Relaxed structures: MgZnO2

In MgZnO2, one Zn atom in 8 (site 1 of 2) was replaced by B, Ga or Hg. All runs used one cell of 32 atoms, in which the atoms and the lattice relaxed.

MgZnO2 (Pmma), relaxed in r2SCAN:
{"group": "Pmma", "cell": {"a": 8.469, "b": 3.001, "c": 5.984}, "sites": [["Mg", "2d", 0, 0.5, 0.5], ["Mg", "2e", 0.25, 0, 0.752], ["O", "2f", 0.25, 0.5, 0.5062], ["O", "2f", 0.25, 0.5, 0.9972], ["O", "4i", 0.0022, 0, 0.745], ["Zn", "2b", 0, 0.5, 0], ["Zn", "2e", 0.25, 0, 0.2524]]}

B substituting for Zn (site 1 of 2) in MgZnO2 (Pmma), 1 in 8, relaxed in r2SCAN:
32
Lattice="0 6.1402 0 0 -3.0701 -6.272 -8.104 0 0" pbc="T T T"
O -2.026 -1.64 -6.065
O -2.026 1.64 -6.065
Mg -2.026 0 -4.921
Zn -6.078 0 -4.757
Zn -6.078 3.07 -4.654
Mg -2.026 3.07 -4.727
O -4.012 0 -4.564
O -0.04 0 -4.564
O -8.039 3.07 -4.617
O -4.117 3.07 -4.617
Mg -4.041 -1.521 -3.14
Mg -0.011 -1.521 -3.14
Mg -4.041 1.521 -3.14
Mg -0.011 1.521 -3.14
O -2.026 1.806 -3.108
O -2.026 4.334 -3.108
O -6.078 1.581 -2.945
O -6.078 4.559 -2.945
B -2.026 3.07 -2.253
O -3.449 3.07 -1.651
O -0.603 3.07 -1.651
O -3.987 0 -1.633
O -0.065 0 -1.633
Mg -6.078 0 -1.548
Mg -6.078 3.07 -1.546
Zn -2.026 0 -1.383
O -6.078 1.603 -0.101
O -6.078 4.538 -0.101
Zn -4.003 1.545 -0.023
Zn -0.049 1.545 -0.023
Zn -4.003 4.595 -0.023
Zn -0.049 4.595 -0.023

B substituting for Zn (site 1 of 2) in MgZnO2 (Pmma), 1 in 8, relaxed in PBEsol:
32
Lattice="0 6.1508 0 0 -3.0754 -6.2488 -8.1249 0 0" pbc="T T T"
O -2.031 -1.646 -6.052
O -2.031 1.646 -6.052
Mg -2.031 0 -4.922
Zn -6.094 0 -4.733
Mg -2.031 3.075 -4.711
O -4.02 0 -4.56
O -0.042 0 -4.56
O -8.059 3.075 -4.607
Zn -6.094 3.075 -4.644
O -4.129 3.075 -4.607
Mg -4.053 -1.524 -3.132
Mg -0.009 -1.524 -3.132
Mg -4.053 1.524 -3.132
Mg -0.009 1.524 -3.132
O -2.031 1.812 -3.083
O -2.031 4.339 -3.083
O -6.094 1.581 -2.936
O -6.094 4.57 -2.936
B -2.031 3.075 -2.227
O -3.997 0 -1.626
O -0.065 0 -1.626
O -3.457 3.075 -1.628
O -0.606 3.075 -1.628
Mg -6.094 0 -1.533
Mg -6.094 3.075 -1.533
Zn -2.031 0 -1.388
O -6.094 1.603 -0.087
O -6.094 4.548 -0.087
Zn -4.012 1.548 -0.028
Zn -0.05 1.548 -0.028
Zn -4.012 4.603 -0.028
Zn -0.05 4.603 -0.028

Ga substituting for Zn (site 1 of 2) in MgZnO2 (Pmma), 1 in 8, relaxed in r2SCAN:
32
Lattice="0 6.0394 0 0 -3.0197 -6.0204 -8.5049 0 0" pbc="T T T"
Zn -8.485 -1.523 -6.009
Zn -4.273 -1.523 -6.009
Zn -8.485 1.523 -6.009
Zn -4.273 1.523 -6.009
Zn -6.379 0 -4.502
O -4.223 0 -4.47
Mg -2.126 0 -4.515
O -0.029 0 -4.47
Zn -6.379 3.02 -4.498
O -4.226 3.02 -4.482
Mg -2.126 3.02 -4.544
O -0.026 3.02 -4.482
Mg -8.488 -1.501 -3.016
Mg -4.27 -1.501 -3.016
Mg -8.488 1.501 -3.016
O -6.379 1.52 -2.966
Mg -4.27 1.501 -3.016
O -2.126 1.557 -3.016
O -6.379 4.52 -2.966
O -2.126 4.483 -3.016
O -4.206 3.02 -1.552
O -0.047 3.02 -1.552
O -8.48 0 -1.544
Mg -6.379 0 -1.495
O -4.277 0 -1.544
Zn -2.126 0 -1.513
Mg -6.379 3.02 -1.494
Ga -2.126 3.02 -1.517
O -6.379 1.52 -0.027
O -2.126 1.56 -0.018
O -6.379 4.52 -0.027
O -2.126 4.479 -0.018

Ga substituting for Zn (site 1 of 2) in MgZnO2 (Pmma), 1 in 8, relaxed in PBEsol:
32
Lattice="0 6.0482 0 0 -3.0241 -6.0173 -8.5174 0 0" pbc="T T T"
Zn -8.496 -1.526 -6.005
Zn -4.28 -1.526 -6.005
Zn -8.496 1.526 -6.005
Zn -4.28 1.526 -6.005
Mg -2.129 3.024 -4.553
Zn -6.388 0 -4.496
O -4.23 0 -4.473
Mg -2.129 0 -4.517
O -0.028 0 -4.473
Zn -6.388 3.024 -4.492
O -4.233 3.024 -4.484
O -0.025 3.024 -4.484
Mg -8.499 -1.504 -3.015
Mg -4.277 -1.504 -3.015
Mg -8.499 1.504 -3.015
O -6.388 1.523 -2.961
Mg -4.277 1.504 -3.015
O -2.129 1.561 -3.016
O -6.388 4.526 -2.961
O -2.129 4.487 -3.016
O -8.494 0 -1.538
Mg -6.388 0 -1.486
O -4.282 0 -1.538
Zn -2.129 0 -1.517
Mg -6.388 3.024 -1.484
O -4.208 3.024 -1.547
Ga -2.129 3.024 -1.518
O -0.05 3.024 -1.547
O -6.388 1.522 -0.018
O -2.129 1.564 -0.028
O -6.388 4.526 -0.018
O -2.129 4.484 -0.028

Ga substituting for Zn (site 1 of 2) in MgZnO2 (Pmma), 1 in 8, relaxed in HSE06:
32
Lattice="0 6.0446 0 0 -3.0223 -6.028 -8.5096 0 0" pbc="T T T"
Zn -8.488 -1.525 -6.014
Zn -4.277 -1.525 -6.014
Zn -8.488 1.525 -6.014
Zn -4.277 1.525 -6.014
Zn -6.382 0 -4.507
O -4.211 0 -4.469
Mg -2.127 0 -4.522
O -0.044 0 -4.469
Zn -6.382 3.022 -4.503
O -4.213 3.022 -4.488
Mg -2.127 3.022 -4.544
O -0.042 3.022 -4.488
Mg -8.496 -1.502 -3.019
Mg -4.268 -1.502 -3.019
Mg -8.496 1.502 -3.019
O -6.382 1.526 -2.964
Mg -4.268 1.502 -3.019
O -2.127 1.57 -3.005
O -6.382 4.518 -2.964
O -2.127 4.475 -3.005
O -4.164 3.022 -1.556
O -0.091 3.022 -1.556
O -8.496 0 -1.547
Mg -6.382 0 -1.5
O -4.268 0 -1.547
Zn -2.127 0 -1.519
Mg -6.382 3.022 -1.497
Ga -2.127 3.022 -1.523
O -6.382 1.526 -0.036
O -2.127 1.576 -0.035
O -6.382 4.519 -0.036
O -2.127 4.468 -0.035

Hg substituting for Zn (site 1 of 2) in MgZnO2 (Pmma), 1 in 8, relaxed in r2SCAN:
32
Lattice="0 6.0687 0 0 -3.0343 -6.0547 -8.5689 0 0" pbc="T T T"
Zn -8.542 -1.539 -6.036
Zn -4.312 -1.539 -6.036
Zn -8.542 1.539 -6.036
Zn -4.312 1.539 -6.036
O -2.142 -1.617 -5.946
O -2.142 1.617 -5.946
Mg -2.142 0 -4.583
O -8.567 0 -4.549
Zn -6.427 0 -4.546
O -4.286 0 -4.549
Zn -6.427 3.034 -4.51
O -4.284 3.034 -4.484
Mg -2.142 3.034 -4.513
O 0 3.034 -4.484
O -2.142 -1.423 -3.148
O -2.142 1.423 -3.148
Mg -8.54 -1.501 -3.043
O -6.427 -1.491 -3.007
Mg -4.313 -1.501 -3.043
Mg -8.54 1.501 -3.043
O -6.427 1.491 -3.007
Mg -4.313 1.501 -3.043
O -8.557 0 -1.543
Mg -6.427 0 -1.504
O -4.297 0 -1.543
Zn -2.142 0 -1.523
O -8.408 3.034 -1.55
Mg -6.427 3.034 -1.501
O -4.445 3.034 -1.55
Hg -2.142 3.034 -1.514
O -6.427 1.493 -0.011
O -6.427 4.575 -0.011

Hg substituting for Zn (site 1 of 2) in MgZnO2 (Pmma), 1 in 8, relaxed in PBEsol:
32
Lattice="0 6.0767 0 0 -3.0383 -6.0495 -8.5758 0 0" pbc="T T T"
O -2.144 -1.621 -5.951
Zn -8.549 -1.541 -6.032
Zn -4.314 -1.541 -6.032
Zn -8.549 1.541 -6.032
Zn -4.314 1.541 -6.032
O -2.144 1.621 -5.951
Mg -2.144 0 -4.593
O -8.574 0 -4.549
Zn -6.432 0 -4.538
O -4.29 0 -4.549
Zn -6.432 3.038 -4.502
O -4.287 3.038 -4.482
Mg -2.144 3.038 -4.511
O -0.001 3.038 -4.482
O -2.144 -1.422 -3.148
O -2.144 1.422 -3.148
Mg -8.549 -1.503 -3.04
O -6.432 -1.493 -3
Mg -4.315 -1.503 -3.04
Mg -8.549 1.503 -3.04
O -6.432 1.493 -3
Mg -4.315 1.503 -3.04
O -8.564 0 -1.538
Mg -6.432 0 -1.495
O -4.3 0 -1.538
Zn -2.144 0 -1.524
O -8.418 3.038 -1.543
Mg -6.432 3.038 -1.491
O -4.446 3.038 -1.543
Hg -2.144 3.038 -1.521
O -6.432 1.496 -0.003
O -6.432 4.581 -0.003

Hg substituting for Zn (site 1 of 2) in MgZnO2 (Pmma), 1 in 8, relaxed in HSE06:
32
Lattice="0 6.0678 0 0 -3.0339 -6.0563 -8.5697 0 0" pbc="T T T"
O -2.142 -1.61 -5.951
Zn -8.542 -1.537 -6.038
Zn -4.313 -1.537 -6.038
Zn -8.542 1.537 -6.038
Zn -4.313 1.537 -6.038
O -2.142 1.61 -5.951
Mg -2.142 0 -4.576
O -8.568 0 -4.547
Zn -6.427 0 -4.545
O -4.287 0 -4.547
Zn -6.427 3.034 -4.51
O -4.285 3.034 -4.485
Mg -2.142 3.034 -4.519
O 0 3.034 -4.485
O -2.142 -1.428 -3.143
O -2.142 1.428 -3.143
Mg -8.541 -1.502 -3.043
O -6.427 -1.491 -3.008
Mg -4.314 -1.502 -3.043
Mg -8.541 1.502 -3.043
O -6.427 1.491 -3.008
Mg -4.314 1.502 -3.043
O -8.558 0 -1.545
Mg -6.427 0 -1.507
O -4.297 0 -1.545
Zn -2.142 0 -1.525
O -8.413 3.034 -1.55
Mg -6.427 3.034 -1.504
O -4.441 3.034 -1.55
Hg -2.142 3.034 -1.518
O -6.427 1.493 -0.012
O -6.427 4.575 -0.012
